Relaxed structures: Al5P2As3

Films of Al5P2As3 with (100) faces were cut to different thicknesses. Each has the bulk's composition, and bare surfaces. Indices refer to the conventional cell of the ordered crystal (Imm2). On the cubic axes of the simpler crystal in which P and As aren't told apart, (100) is of the type {110}. The in-plane lattice was held at the bulk's, and all atoms relaxed.

The (100) surface of Al5P2As3 (Imm2), 4.0 Å film, relaxed in PBEsol (GPAW):
20
Lattice="5.5957 0 0 0 19.7954 0 0 0 14.9796" pbc="T T F"
As 1.637 0 6.108
As 1.636 4.016 6.187
As 1.636 15.779 6.187
P 1.634 7.955 6.476
P 1.634 11.841 6.476
Al 2.581 1.989 7.145
Al 2.581 17.807 7.145
Al 2.551 5.976 7.311
Al 2.551 13.819 7.311
Al 2.541 9.898 7.4
Al 5.339 0 7.58
Al 5.349 3.921 7.669
Al 5.349 15.874 7.669
Al 5.379 7.909 7.834
Al 5.379 11.886 7.834
P 4.432 1.943 8.504
P 4.432 17.852 8.504
As 4.434 5.881 8.793
As 4.434 13.914 8.793
As 4.435 9.898 8.872

The (100) surface of Al5P2As3 (Imm2), 5.9 Å film, relaxed in PBEsol (GPAW):
30
Lattice="5.5957 0 0 0 19.7954 0 0 0 16.9592" pbc="T T F"
As 1.371 3.962 6.242
As 1.371 15.833 6.242
As 1.384 0 6.263
P 1.396 7.944 6.346
P 1.396 11.851 6.346
Al 2.62 1.989 6.909
Al 2.549 5.991 6.882
Al 2.545 9.898 6.886
Al 2.549 13.804 6.882
Al 2.62 17.807 6.909
Al 0.215 0 8.48
P 4.402 1.96 8.48
Al 0.243 3.895 8.48
As 4.412 5.93 8.48
Al 0.306 7.919 8.48
As 4.41 9.898 8.48
Al 0.306 11.877 8.48
As 4.412 13.866 8.48
Al 0.243 15.901 8.48
P 4.402 17.835 8.48
Al 2.62 1.989 10.05
Al 2.549 5.991 10.078
Al 2.545 9.898 10.073
Al 2.549 13.804 10.078
Al 2.62 17.807 10.05
P 1.396 7.944 10.614
P 1.396 11.851 10.614
As 1.384 0 10.697
As 1.371 3.962 10.717
As 1.371 15.833 10.717

The (100) surface of Al5P2As3 (Imm2), 7.9 Å film, relaxed in PBEsol (GPAW):
40
Lattice="5.5957 0 0 0 19.7954 0 0 0 18.9388" pbc="T T F"
As 1.394 0 6.202
As 1.378 3.975 6.203
As 1.378 15.82 6.203
P 1.389 7.954 6.372
P 1.389 11.841 6.372
Al 2.537 1.992 7.009
Al 2.48 5.994 7.005
Al 2.494 9.898 7.032
Al 2.48 13.801 7.005
Al 2.537 17.803 7.009
Al 0.106 0 8.299
Al 0.132 3.906 8.325
Al 0.132 15.889 8.325
Al 0.212 7.922 8.412
Al 0.212 11.874 8.412
P 4.343 1.962 8.505
As 4.344 5.939 8.55
As 4.344 13.856 8.55
P 4.343 17.833 8.505
As 4.344 9.898 8.59
As 1.546 0 10.349
As 1.546 3.959 10.389
P 1.545 7.935 10.433
P 1.545 11.86 10.433
As 1.546 15.837 10.389
Al 3.01 1.976 10.527
Al 3.01 17.819 10.527
Al 2.929 5.991 10.614
Al 2.904 9.898 10.64
Al 2.929 13.804 10.614
Al 5.292 0 11.907
Al 5.278 3.903 11.934
Al 5.335 7.906 11.93
Al 5.335 11.89 11.93
Al 5.278 15.892 11.934
P 4.187 1.943 12.567
P 4.187 17.852 12.567
As 4.176 5.923 12.736
As 4.192 9.898 12.737
As 4.176 13.873 12.736
